Relaxed structures: ScRh3B

In ScRh3B, one B atom in 7 was replaced by C or Al. All runs used one cell of 35 atoms, in which the atoms and the lattice relaxed.

ScRh3B (R-3m), relaxed in PBEsol (VASP):
{"group": "R-3m", "cell": {"a": 5.758, "c": 7.054}, "sites": [["B", "3b", 0, 0, 0.5], ["Rh", "9e", 0, 0.5, 0], ["Sc", "3a", 0, 0, 0]]}

C substituting for B in ScRh3B (R-3m), 1 in 7, relaxed in PBEsol (VASP):
{"group": "R-3", "cell": {"a": 15.22, "c": 7.048}, "sites": [["B", "18f", 0.0474, 0.2375, 0.1678], ["C", "3b", 0, 0, 0.5], ["Rh", "9e", 0, 0.5, 0], ["Rh", "18f", 0.0236, 0.1174, 0.3359], ["Rh", "18f", 0.0239, 0.6187, 0.3324], ["Rh", "18f", 0.0711, 0.8575, 0.0002], ["Sc", "3a", 0, 0, 0], ["Sc", "18f", 0.048, 0.24, 0.6682]]}

Al substituting for B in ScRh3B (R-3m), 1 in 7, relaxed in PBEsol (VASP):
{"group": "R-3", "cell": {"a": 15.392, "c": 7.147}, "sites": [["Al", "3b", 0, 0, 0.5], ["B", "18f", 0.052, 0.2449, 0.1545], ["Rh", "9e", 0, 0.5, 0], ["Rh", "18f", 0.0252, 0.622, 0.3411], ["Rh", "18f", 0.0261, 0.1285, 0.3162], ["Rh", "18f", 0.0712, 0.8541, 0.9994], ["Sc", "3a", 0, 0, 0], ["Sc", "18f", 0.0475, 0.2361, 0.6642]]}
